Relaxed structures: LiCd

In LiCd, every Li atom was replaced by Mg, Cu, Zn or Ag. Each began in the structure of LiCd, and the atoms and the lattice relaxed within its symmetry.

LiCd (Fd-3m), relaxed in PBE (SIESTA):
{"group": "Fd-3m", "origin": 2, "cell": {"a": 6.645}, "sites": [["Cd", "8b", 0.125, 0.125, 0.625], ["Li", "8a", 0.125, 0.125, 0.125]]}

MgCd (Fd-3m), unstable to distortion according to a learned potential, relaxed in PBEsol (VASP):
{"group": "Fd-3m", "origin": 2, "cell": {"a": 6.932}, "sites": [["Cd", "8b", 0.125, 0.125, 0.625], ["Mg", "8a", 0.125, 0.125, 0.125]]}

MgCd (Fd-3m), unstable to distortion according to a learned potential, relaxed in r2SCAN (VASP):
{"group": "Fd-3m", "origin": 2, "cell": {"a": 6.967}, "sites": [["Cd", "8b", 0.125, 0.125, 0.625], ["Mg", "8a", 0.125, 0.125, 0.125]]}

MgCd (Fd-3m), unstable to distortion according to a learned potential, relaxed in PBE (SIESTA):
{"group": "Fd-3m", "origin": 2, "cell": {"a": 6.982}, "sites": [["Cd", "8b", 0.125, 0.125, 0.625], ["Mg", "8a", 0.125, 0.125, 0.125]]}

CuCd (Fd-3m), unstable to distortion according to a learned potential, relaxed in PBEsol (VASP):
{"group": "Fd-3m", "origin": 2, "cell": {"a": 6.302}, "sites": [["Cd", "8b", 0.125, 0.125, 0.625], ["Cu", "8a", 0.125, 0.125, 0.125]]}

CuCd (Fd-3m), unstable to distortion according to a learned potential, relaxed in r2SCAN (VASP):
{"group": "Fd-3m", "origin": 2, "cell": {"a": 6.348}, "sites": [["Cd", "8b", 0.125, 0.125, 0.625], ["Cu", "8a", 0.125, 0.125, 0.125]]}

CuCd (Fd-3m), unstable to distortion according to a learned potential, relaxed in PBE (SIESTA):
{"group": "Fd-3m", "origin": 2, "cell": {"a": 6.37}, "sites": [["Cd", "8b", 0.125, 0.125, 0.625], ["Cu", "8a", 0.125, 0.125, 0.125]]}

ZnCd (Fd-3m), unstable to distortion according to a learned potential, relaxed in PBEsol (VASP):
{"group": "Fd-3m", "origin": 2, "cell": {"a": 6.623}, "sites": [["Cd", "8b", 0.125, 0.125, 0.625], ["Zn", "8a", 0.125, 0.125, 0.125]]}

ZnCd (Fd-3m), unstable to distortion according to a learned potential, relaxed in PBE (SIESTA):
{"group": "Fd-3m", "origin": 2, "cell": {"a": 6.61}, "sites": [["Cd", "8b", 0.125, 0.125, 0.625], ["Zn", "8a", 0.125, 0.125, 0.125]]}

AgCd (Fd-3m), unstable to distortion according to a learned potential, relaxed in LDA (Quantum ESPRESSO):
{"group": "Fd-3m", "origin": 2, "cell": {"a": 6.529}, "sites": [["Ag", "8a", 0.125, 0.125, 0.125], ["Cd", "8b", 0.125, 0.125, 0.625]]}

AgCd (Fd-3m), unstable to distortion according to a learned potential, relaxed in r2SCAN (VASP):
{"group": "Fd-3m", "origin": 2, "cell": {"a": 6.709}, "sites": [["Ag", "8a", 0.125, 0.125, 0.125], ["Cd", "8b", 0.125, 0.125, 0.625]]}

AgCd (Fd-3m), unstable to distortion according to a learned potential, relaxed in PBE (SIESTA):
{"group": "Fd-3m", "origin": 2, "cell": {"a": 6.724}, "sites": [["Ag", "8a", 0.125, 0.125, 0.125], ["Cd", "8b", 0.125, 0.125, 0.625]]}

MgCd (Fd-3m), held on the lattice of LiCd, relaxed in PBEsol (VASP):
{"group": "Fd-3m", "origin": 2, "cell": {"a": 6.612}, "sites": [["Cd", "8b", 0.125, 0.125, 0.625], ["Mg", "8a", 0.125, 0.125, 0.125]]}

MgCd (Fd-3m), held on the lattice of LiCd, relaxed in r2SCAN (VASP):
{"group": "Fd-3m", "origin": 2, "cell": {"a": 6.671}, "sites": [["Cd", "8b", 0.125, 0.125, 0.625], ["Mg", "8a", 0.125, 0.125, 0.125]]}

MgCd (Fd-3m), held on the lattice of LiCd, relaxed in PBE (SIESTA):
{"group": "Fd-3m", "origin": 2, "cell": {"a": 6.645}, "sites": [["Cd", "8b", 0.125, 0.125, 0.625], ["Mg", "8a", 0.125, 0.125, 0.125]]}
